Relaxed structures: NbPdSi

Films of NbPdSi with (010) faces were cut to different thicknesses. Each has the bulk's composition, and bare surfaces. The in-plane lattice was held at the bulk's, and all atoms relaxed.

NbPdSi (Pnma), relaxed in r2SCAN+D3(BJ)-ATM:
{"group": "Pnma", "cell": {"a": 6.44, "b": 3.742, "c": 7.432}, "sites": [["Nb", "4c", 0.0274, 0.25, 0.8363], ["Pd", "4c", 0.1479, 0.25, 0.4374], ["Si", "4c", 0.2309, 0.75, 0.6304]]}

The (010) surface of NbPdSi (Pnma), 3.7 Å film, relaxed in r2SCAN:
12
Lattice="7.4526 0 0 0 6.4615 0 0 0 14.8734" pbc="T T F"
Pd 3.506 1.069 6.084
Pd 0.221 4.3 6.084
Si 0.166 1.817 6.408
Si 3.56 5.048 6.408
Nb 5.34 3.203 7.175
Nb 5.839 6.434 7.175
Nb 1.613 0.028 7.698
Nb 2.113 3.259 7.698
Si 3.892 1.413 8.466
Si 7.287 4.644 8.466
Pd 7.232 2.161 8.79
Pd 3.947 5.392 8.79

The (010) surface of NbPdSi (Pnma), 3.7 Å film, relaxed in PBEsol:
12
Lattice="7.4076 0 0 0 6.4042 0 0 0 14.8734" pbc="T T F"
Pd 3.426 1.092 6.117
Pd 0.277 4.294 6.117
Si 0.213 1.81 6.402
Si 3.491 5.012 6.402
Nb 5.308 3.172 7.11
Nb 5.803 6.375 7.11
Nb 1.604 0.03 7.763
Nb 2.099 3.232 7.763
Si 3.916 1.392 8.471
Si 7.195 4.594 8.471
Pd 7.13 2.11 8.756
Pd 3.981 5.312 8.756

The (010) surface of NbPdSi (Pnma), 3.7 Å film, relaxed in r2SCAN+D3(BJ)-ATM:
12
Lattice="7.4329 0 0 0 6.4403 0 0 0 14.8734" pbc="T T F"
Pd 3.479 1.076 6.089
Pd 0.237 4.296 6.089
Si 0.179 1.813 6.404
Si 3.537 5.033 6.404
Nb 5.325 3.191 7.155
Nb 5.824 6.411 7.155
Nb 1.609 0.029 7.718
Nb 2.108 3.249 7.718
Si 3.896 1.407 8.47
Si 7.253 4.628 8.47
Pd 7.196 2.145 8.784
Pd 3.954 5.365 8.784

The (010) surface of NbPdSi (Pnma), 5.6 Å film, relaxed in r2SCAN:
18
Lattice="7.4526 0 0 0 6.4615 0 0 0 16.7468" pbc="T T F"
Si 0.925 1.703 6.384
Si 2.802 4.933 6.384
Pd 3.225 0.947 6.528
Pd 0.501 4.177 6.528
Nb 6.296 0.196 6.75
Nb 4.883 3.427 6.75
Si 4.706 1.432 8.373
Pd 7.079 2.317 8.373
Nb 2.514 3.121 8.373
Si 6.472 4.663 8.373
Pd 4.1 5.547 8.373
Nb 1.212 6.352 8.373
Nb 6.296 0.196 9.997
Nb 4.883 3.427 9.997
Pd 3.225 0.947 10.219
Pd 0.501 4.177 10.219
Si 0.925 1.703 10.363
Si 2.802 4.933 10.363

The (010) surface of NbPdSi (Pnma), 5.6 Å film, relaxed in PBEsol:
18
Lattice="7.4076 0 0 0 6.4042 0 0 0 16.7468" pbc="T T F"
Si 0.915 1.679 6.386
Si 2.789 4.881 6.386
Pd 3.213 0.936 6.526
Pd 0.49 4.138 6.526
Nb 6.209 0.203 6.742
Nb 4.903 3.405 6.742
Si 4.659 1.445 8.373
Pd 7.04 2.288 8.373
Nb 2.477 3.082 8.373
Si 6.452 4.647 8.373
Pd 4.071 5.49 8.373
Nb 1.227 6.284 8.373
Nb 6.209 0.203 10.004
Nb 4.903 3.405 10.004
Pd 3.213 0.936 10.22
Pd 0.49 4.138 10.22
Si 0.915 1.679 10.361
Si 2.789 4.881 10.361

The (010) surface of NbPdSi (Pnma), 5.6 Å film, relaxed in r2SCAN+D3(BJ)-ATM:
18
Lattice="7.4329 0 0 0 6.4403 0 0 0 16.7468" pbc="T T F"
Si 0.918 1.692 6.384
Si 2.798 4.912 6.384
Pd 3.218 0.942 6.526
Pd 0.498 4.162 6.526
Nb 6.261 0.199 6.743
Nb 4.888 3.419 6.743
Si 4.687 1.437 8.373
Pd 7.06 2.307 8.373
Nb 2.5 3.109 8.373
Si 6.463 4.657 8.373
Pd 4.089 5.527 8.373
Nb 1.216 6.33 8.373
Nb 6.261 0.199 10.003
Nb 4.888 3.419 10.003
Pd 3.218 0.942 10.221
Pd 0.498 4.162 10.221
Si 0.918 1.692 10.362
Si 2.798 4.912 10.362

The (010) surface of NbPdSi (Pnma), 7.5 Å film, relaxed in r2SCAN:
24
Lattice="7.4526 0 0 0 6.4615 0 0 0 18.6202" pbc="T T F"
Si 0.928 1.705 6.419
Si 2.798 4.936 6.419
Pd 3.219 0.875 6.517
Pd 0.508 4.106 6.517
Nb 6.303 0.203 6.718
Nb 4.876 3.433 6.718
Si 4.709 1.437 8.325
Nb 2.531 3.07 8.326
Si 6.469 4.668 8.325
Nb 1.196 6.301 8.326
Pd 7.01 2.259 8.456
Pd 4.169 5.49 8.456
Pd 3.283 0.972 10.164
Pd 0.443 4.203 10.164
Nb 6.257 0.16 10.295
Si 0.983 1.793 10.295
Nb 4.922 3.391 10.295
Si 2.743 5.024 10.295
Nb 2.577 3.028 11.902
Nb 1.149 6.259 11.902
Pd 6.945 2.356 12.103
Pd 4.234 5.586 12.103
Si 4.654 1.526 12.201
Si 6.525 4.756 12.201

The (010) surface of NbPdSi (Pnma), 7.5 Å film, relaxed in PBEsol:
24
Lattice="7.4076 0 0 0 6.4042 0 0 0 18.6202" pbc="T T F"
Si 0.916 1.678 6.417
Si 2.788 4.881 6.417
Pd 3.214 0.878 6.527
Pd 0.49 4.08 6.527
Nb 6.218 0.199 6.709
Nb 4.894 3.401 6.709
Si 4.679 1.443 8.343
Nb 2.497 3.036 8.332
Si 6.433 4.645 8.343
Nb 1.207 6.238 8.332
Pd 6.974 2.237 8.445
Pd 4.137 5.439 8.445
Pd 3.271 0.965 10.175
Pd 0.433 4.167 10.175
Nb 6.201 0.166 10.288
Si 0.975 1.759 10.277
Nb 4.911 3.368 10.288
Si 2.729 4.961 10.277
Nb 2.514 3.003 11.911
Nb 1.19 6.205 11.911
Pd 6.918 2.324 12.093
Pd 4.194 5.526 12.093
Si 4.62 1.524 12.203
Si 6.492 4.726 12.203

The (010) surface of NbPdSi (Pnma), 7.5 Å film, relaxed in r2SCAN+D3(BJ)-ATM:
24
Lattice="7.4329 0 0 0 6.4403 0 0 0 18.6202" pbc="T T F"
Si 0.919 1.694 6.422
Si 2.797 4.914 6.422
Pd 3.214 0.876 6.521
Pd 0.502 4.097 6.521
Nb 6.265 0.203 6.713
Nb 4.885 3.423 6.713
Si 4.695 1.441 8.331
Nb 2.516 3.06 8.332
Si 6.454 4.661 8.331
Nb 1.2 6.28 8.332
Pd 6.992 2.252 8.455
Pd 4.157 5.472 8.455
Pd 3.276 0.968 10.166
Pd 0.441 4.188 10.166
Nb 6.233 0.16 10.288
Si 0.978 1.779 10.289
Nb 4.917 3.38 10.288
Si 2.738 5 10.289
Nb 2.548 3.017 11.907
Nb 1.168 6.238 11.907
Pd 6.931 2.344 12.099
Pd 4.219 5.564 12.099
Si 4.636 1.526 12.198
Si 6.514 4.747 12.198

The (010) surface of NbPdSi (Pnma), 9.4 Å film, relaxed in r2SCAN:
30
Lattice="7.4526 0 0 0 6.4615 0 0 0 20.4936" pbc="T T F"
Si 0.935 1.723 6.401
Si 2.791 4.954 6.401
Pd 3.253 0.906 6.512
Pd 0.473 4.137 6.512
Nb 6.293 0.226 6.722
Nb 4.886 3.457 6.722
Nb 2.527 3.08 8.3
Nb 1.199 6.311 8.3
Si 4.7 1.465 8.362
Pd 7.027 2.29 8.434
Si 6.479 4.695 8.362
Pd 4.151 5.52 8.434
Nb 6.206 0.181 10.247
Pd 3.243 0.976 10.247
Si 0.988 1.716 10.247
Nb 4.973 3.412 10.247
Pd 0.483 4.207 10.247
Si 2.739 4.947 10.247
Si 4.7 1.465 12.132
Pd 7.027 2.29 12.06
Si 6.479 4.695 12.132
Pd 4.151 5.52 12.06
Nb 2.527 3.08 12.194
Nb 1.199 6.311 12.194
Nb 6.293 0.226 13.772
Nb 4.886 3.457 13.772
Pd 3.253 0.906 13.982
Pd 0.473 4.137 13.982
Si 0.935 1.723 14.093
Si 2.791 4.954 14.093

The (010) surface of NbPdSi (Pnma), 9.4 Å film, relaxed in PBEsol:
30
Lattice="7.4076 0 0 0 6.4042 0 0 0 20.4936" pbc="T T F"
Si 0.918 1.698 6.402
Si 2.786 4.9 6.402
Pd 3.237 0.904 6.518
Pd 0.466 4.107 6.518
Nb 6.204 0.222 6.717
Nb 4.907 3.424 6.717
Nb 2.491 3.048 8.303
Nb 1.212 6.25 8.303
Si 4.662 1.468 8.371
Pd 6.988 2.264 8.431
Si 6.449 4.67 8.371
Pd 4.123 5.466 8.431
Nb 6.16 0.186 10.247
Pd 3.231 0.965 10.247
Si 0.983 1.696 10.247
Nb 4.951 3.388 10.247
Pd 0.473 4.167 10.247
Si 2.721 4.898 10.247
Si 4.662 1.468 12.122
Pd 6.988 2.264 12.063
Si 6.449 4.67 12.122
Pd 4.123 5.466 12.063
Nb 2.491 3.048 12.19
Nb 1.212 6.25 12.19
Nb 6.204 0.222 13.776
Nb 4.907 3.424 13.776
Pd 3.237 0.904 13.976
Pd 0.466 4.107 13.976
Si 0.918 1.698 14.092
Si 2.786 4.9 14.092

The (010) surface of NbPdSi (Pnma), 9.4 Å film, relaxed in r2SCAN+D3(BJ)-ATM:
30
Lattice="7.4329 0 0 0 6.4403 0 0 0 20.4936" pbc="T T F"
Si 0.926 1.713 6.407
Si 2.79 4.933 6.407
Pd 3.246 0.905 6.517
Pd 0.47 4.125 6.517
Nb 6.257 0.225 6.721
Nb 4.892 3.446 6.721
Nb 2.514 3.069 8.307
Nb 1.203 6.289 8.307
Si 4.685 1.466 8.369
Pd 7.008 2.281 8.438
Si 6.465 4.686 8.369
Pd 4.141 5.501 8.438
Nb 6.189 0.182 10.247
Pd 3.236 0.971 10.247
Si 0.986 1.709 10.247
Nb 4.96 3.402 10.247
Pd 0.481 4.192 10.247
Si 2.73 4.929 10.247
Si 4.685 1.466 12.125
Pd 7.008 2.281 12.056
Si 6.465 4.686 12.125
Pd 4.141 5.501 12.056
Nb 2.514 3.069 12.186
Nb 1.203 6.289 12.186
Nb 6.257 0.225 13.773
Nb 4.892 3.446 13.773
Pd 3.246 0.905 13.977
Pd 0.47 4.125 13.977
Si 0.926 1.713 14.087
Si 2.79 4.933 14.087
